Relaxed structures: SnGe7

In SnGe7, one Sn atom in 4 was replaced by Al or Bi. All runs used one cell of 32 atoms, in which the atoms and the lattice relaxed.

Al substituting for Sn in SnGe7 (P3m1), 1 in 4, relaxed in PBEsol (GPAW):
{"group": "P3m1", "cell": {"a": 8.122, "c": 13.432}, "sites": [["Al", "1c", "2/3", "1/3", 0.2863], ["Ge", "1a", 0, 0, 0.0261], ["Ge", "1a", 0, 0, 0.2089], ["Ge", "1a", 0, 0, 0.5366], ["Ge", "1a", 0, 0, 0.7213], ["Ge", "1c", "2/3", "1/3", 0.4718], ["Ge", "1c", "2/3", "1/3", 0.7809], ["Ge", "1c", "2/3", "1/3", 0.9645], ["Ge", "3d", 0.1666, 0.3333, 0.7814], ["Ge", "3d", 0.1668, 0.3335, 0.9658], ["Ge", "3d", 0.1674, 0.3348, 0.4785], ["Ge", "3d", 0.5, 0, 0.7216], ["Ge", "3d", 0.5002, 0.0003, 0.0262], ["Ge", "3d", 0.5018, 0.0035, 0.5374], ["Ge", "3d", 0.5092, 0.0185, 0.2083], ["Sn", "3d", 0.1701, 0.3401, 0.282]]}
